Crystal record: Cu4InAl (C2/m)

Cu4InAl was derived from Cu4ZnAl (C2/m) by replacing Zn by In.

The geometry is from PBEsol (our DFT code, 420 eV cutoff) under symmetry constraints. Values from the hybrid HSE06 (our DFT code) follow a separate relaxation.

Computing times, on virtual CPUs of a shared AMD EPYC server
Method | k-points | One run
PBEsol (our DFT code) | 13×13×8 | 1.7 min on 1 CPU
MVS (VASP) | 13×13×8 | not given
r2SCAN (our DFT code) | 13×13×8 | 1.7 min on 1 CPU
HSE06 (our DFT code) | 11×11×7 | 67 s on 8 CPUs
One run is the wall time to compute the 6-atom cell from scratch, at fixed geometry with those k-points, plus any analysis of its bands, orbitals and charges, which differs between methods.

The cell's proportions changed by 30% as it relaxed. HSE06 tends to make a metal's bands too wide and its moments too large, so a GGA is often nearer to measurement. The density of states is a broadened average over interpolated bands, and can be 20% or more from the value at the Fermi level itself.

data_Cu4InAl
_symmetry_space_group_name_H-M 'C2/m'
_symmetry_Int_Tables_number 12
_cell_length_a 8.927
_cell_length_b 3.084
_cell_length_c 6.216
_cell_angle_alpha 90
_cell_angle_beta 110.14
_cell_angle_gamma 90
loop_
_atom_site_label
_atom_site_fract_x
_atom_site_fract_y
_atom_site_fract_z
Al1 0 0 0.5
Cu1 0.3307 0 0.645
Cu2 0.3247 0 0.1842
In1 0 0 0

Property | PBEsol | HSE06
Formation energy (eV/atom) | −0.068 | −0.108
Volume per atom (Å³) | 13.39 | 13.94
Bulk modulus (GPa) | 131 | n/a
Density of states at E_F (states/eV per atom) | 0.22 | 0.19
Shear modulus (GPa) | 48 | n/a
Debye temperature from elasticity (K) | 339 | n/a
Highest phonon at Γ (cm⁻¹) | 292 | n/a

It has no band gap in PBEsol. It has none in HSE06 either. Local-orbital vdW-DF in the program SIESTA has no result, as its relaxation didn't settle in 14 steps. The machine-learned potential PET-OMAD-S has no result, as it relaxes the crystal to another structure.

At 0 K, PBEsol finds no imaginary vibration at the zone centre.